Relaxed structures: Y5Co2Pt

In Y5Co2Pt, one Co atom in 8 was replaced by Fe, Ni or Zn. All runs used one cell of 32 atoms, in which the atoms and the lattice relaxed.

Y5Co2Pt (Fmmm), relaxed in PBEsol:
{"group": "Fmmm", "cell": {"a": 10.017, "b": 10.017, "c": 14.048}, "sites": [["Co", "8g", 0.1111, 0, 0.5], ["Co", "8h", 0, 0.111, 0], ["Pt", "8f", 0.25, 0.25, 0.25], ["Y", "8e", 0.25, 0.25, 0], ["Y", "16m", 0, 0.1767, 0.3594], ["Y", "16n", 0.1767, 0, 0.1407]]}

Fe substituting for Co in Y5Co2Pt (Fmmm), 1 in 8, relaxed in PBEsol:
{"group": "Cmm2", "cell": {"a": 10.054, "b": 14.078, "c": 9.964}, "sites": [["Co", "2a", 0, 0, 0.6384], ["Co", "2a", 0, 0, 0.8611], ["Co", "2b", 0, 0.5, 0.3643], ["Co", "4d", 0.1106, 0.5, 0.7495], ["Co", "4d", 0.1108, 0, 0.2493], ["Fe", "2b", 0, 0.5, 0.1464], ["Pt", "4c", 0.25, 0.25, 0.5001], ["Pt", "4c", 0.25, 0.25, 0.9986], ["Y", "4d", 0.248, 0.5, 0.0003], ["Y", "4d", 0.2483, 0.5, 0.4992], ["Y", "4e", 0, 0.1394, 0.4267], ["Y", "4e", 0, 0.1396, 0.0719], ["Y", "4e", 0, 0.3585, 0.5736], ["Y", "4e", 0, 0.3594, 0.9284], ["Y", "8f", 0.1763, 0.3587, 0.249], ["Y", "8f", 0.1768, 0.1405, 0.7496]]}

Fe substituting for Co in Y5Co2Pt (Fmmm), 1 in 8, relaxed in HSE06:
{"group": "Cmm2", "cell": {"a": 10.23, "b": 14.393, "c": 9.949}, "sites": [["Co", "2a", 0, 0, 0.6458], ["Co", "2a", 0, 0, 0.8646], ["Co", "2b", 0, 0.5, 0.3713], ["Co", "4d", 0.1055, 0.5, 0.7441], ["Co", "4d", 0.107, 0, 0.2434], ["Fe", "2b", 0, 0.5, 0.1597], ["Pt", "4c", 0.25, 0.25, 0.4992], ["Pt", "4c", 0.25, 0.25, 0.9967], ["Y", "4d", 0.2378, 0.5, 0.5002], ["Y", "4d", 0.2415, 0.5, 0.0026], ["Y", "4e", 0, 0.131, 0.429], ["Y", "4e", 0, 0.1368, 0.0687], ["Y", "4e", 0, 0.3518, 0.5725], ["Y", "4e", 0, 0.358, 0.9263], ["Y", "8f", 0.174, 0.3569, 0.2487], ["Y", "8f", 0.1782, 0.139, 0.7497]]}

Ni substituting for Co in Y5Co2Pt (Fmmm), 1 in 8, relaxed in PBEsol:
{"group": "Cmm2", "cell": {"a": 9.948, "b": 14.017, "c": 10.118}, "sites": [["Co", "2a", 0, 0, 0.6403], ["Co", "2a", 0, 0, 0.8613], ["Co", "2b", 0, 0.5, 0.3621], ["Co", "4d", 0.1115, 0.5, 0.7501], ["Co", "4d", 0.1117, 0, 0.2504], ["Ni", "2b", 0, 0.5, 0.1332], ["Pt", "4c", 0.25, 0.25, 0.0009], ["Pt", "4c", 0.25, 0.25, 0.5], ["Y", "4d", 0.2479, 0, 0.999], ["Y", "4d", 0.2483, 0, 0.5005], ["Y", "4e", 0, 0.1417, 0.4265], ["Y", "4e", 0, 0.1418, 0.0752], ["Y", "4e", 0, 0.3575, 0.9228], ["Y", "4e", 0, 0.3596, 0.5732], ["Y", "8f", 0.1768, 0.1405, 0.75], ["Y", "8f", 0.1771, 0.3599, 0.2515]]}

Ni substituting for Co in Y5Co2Pt (Fmmm), 1 in 8, relaxed in HSE06:
{"group": "Cmm2", "cell": {"a": 9.775, "b": 14.447, "c": 10.438}, "sites": [["Co", "2a", 0, 0, 0.6518], ["Co", "2a", 0, 0, 0.8566], ["Co", "2b", 0, 0.5, 0.3517], ["Co", "4d", 0.1087, 0, 0.2518], ["Co", "4d", 0.1105, 0.5, 0.7548], ["Ni", "2b", 0, 0.5, 0.1284], ["Pt", "4c", 0.25, 0.25, 0.003], ["Pt", "4c", 0.25, 0.25, 0.5002], ["Y", "4d", 0.2169, 0, 0.4943], ["Y", "4d", 0.2283, 0, 0.0025], ["Y", "4e", 0, 0.1544, 0.0783], ["Y", "4e", 0, 0.1617, 0.4253], ["Y", "4e", 0, 0.3636, 0.9242], ["Y", "4e", 0, 0.3741, 0.568], ["Y", "8f", 0.1811, 0.1391, 0.7493], ["Y", "8f", 0.1812, 0.3646, 0.2524]]}

Zn substituting for Co in Y5Co2Pt (Fmmm), 1 in 8, relaxed in PBEsol:
{"group": "Cmm2", "cell": {"a": 9.886, "b": 14.147, "c": 10.174}, "sites": [["Co", "2a", 0, 0, 0.6401], ["Co", "2a", 0, 0, 0.8589], ["Co", "2b", 0, 0.5, 0.3711], ["Co", "4d", 0.1114, 0.5, 0.7504], ["Co", "4d", 0.1117, 0, 0.2507], ["Pt", "4c", 0.25, 0.25, 0.0008], ["Pt", "4c", 0.25, 0.25, 0.5002], ["Y", "4d", 0.2426, 0, 0.9958], ["Y", "4d", 0.2491, 0, 0.5015], ["Y", "4e", 0, 0.1407, 0.4276], ["Y", "4e", 0, 0.1435, 0.0772], ["Y", "4e", 0, 0.3525, 0.9167], ["Y", "4e", 0, 0.3578, 0.5728], ["Y", "8f", 0.1769, 0.1407, 0.7487], ["Y", "8f", 0.1785, 0.3587, 0.254], ["Zn", "2b", 0, 0.5, 0.132]]}

Zn substituting for Co in Y5Co2Pt (Fmmm), 1 in 8, relaxed in HSE06:
{"group": "Cmm2", "cell": {"a": 9.724, "b": 14.76, "c": 10.375}, "sites": [["Co", "2a", 0, 0, 0.6559], ["Co", "2a", 0, 0, 0.861], ["Co", "2b", 0, 0.5, 0.3634], ["Co", "4d", 0.1097, 0, 0.2527], ["Co", "4d", 0.1103, 0.5, 0.7657], ["Pt", "4c", 0.25, 0.25, 0.0041], ["Pt", "4c", 0.25, 0.25, 0.5013], ["Y", "4d", 0.2104, 0, 0.4905], ["Y", "4d", 0.2395, 0, 0.992], ["Y", "4e", 0, 0.1451, 0.0785], ["Y", "4e", 0, 0.1657, 0.4278], ["Y", "4e", 0, 0.3482, 0.9177], ["Y", "4e", 0, 0.3787, 0.5669], ["Y", "8f", 0.1813, 0.1395, 0.7456], ["Y", "8f", 0.1823, 0.361, 0.2535], ["Zn", "2b", 0, 0.5, 0.1287]]}
